Computed properties of K2RbYI6 (R3)

This crystal was modelled from K2NaYI6 (R3) by replacing Na by Rb.

How was it computed?
Structure relaxed by r2SCAN in our DFT code. Also run on that structure: G0W0@r2SCAN (VASP). Relaxed separately: PBEsol (our DFT code).

Computing times, on virtual CPUs of a shared Intel Xeon server
Method | k-points | One run
r2SCAN (our DFT code) | 4×4×4 | 1.9 min on 2 CPUs
PBEsol (our DFT code) | 4×4×4 | 3.2 min on 1 CPU
HSE06 (our DFT code) | 2×2×2 | 3.5 min on 1 CPU
DD-RSH-CAM (our DFT code) | 2×2×2 | 4.8 min on 1 CPU
G0W0@r2SCAN (VASP) | 2×2×2 | not given
One run is the wall time to compute the 10-atom cell from scratch, at fixed geometry with those k-points, plus any analysis of its bands, orbitals and charges, which differs between methods. One run of DD-RSH-CAM (our DFT code) leaves out the run for its permittivity.

The G0W0@r2SCAN gap is rough, as its basis and k-mesh aren't fully converged. Spin-orbit coupling is left out of the properties listed below, though the crystal holds I. The formation energy's elemental references include the I2 molecule.

Where are the atoms?
The crystal is trigonal, R3 (No. 146, hexagonal axes), with a = 8.687 Å, c = 22.700 Å. Its sites are Rb 3a (0, 0, 0.2124); K 3a (0, 0, 0.0150), 3a (0, 0, 0.5022); Y 3a (0, 0, 0.7027); I 9b (0.3594, 0.0586, 0.1103), 9b (0.3293, 0.3863, 0.2874). K has 6 I at 3.47 to 3.62 Å; Rb has 6 I at 3.57 to 3.71 Å; Y has 6 I at 3.05 Å.

What does the calculation predict?
Band gap (eV): r2SCAN gives 4.05, G0W0@r2SCAN gives 6.23, PBEsol gives 3.57
Formation energy (eV/atom): r2SCAN gives −1.824, PBEsol gives −1.631
Volume per atom (Å³): r2SCAN gives 49.45, PBEsol gives 47.57
Mean static permittivity: r2SCAN gives 5.6, PBEsol gives 6.1
Bulk modulus (GPa): PBEsol gives 10
Long-wavelength refractive index: r2SCAN gives 1.71, PBEsol gives 1.79

In r2SCAN the gap is direct; the valence edge is mainly I p; the conduction edge is mainly Y d.

What is known of its stability?
At 0 K, r2SCAN finds no imaginary vibration at the zone centre.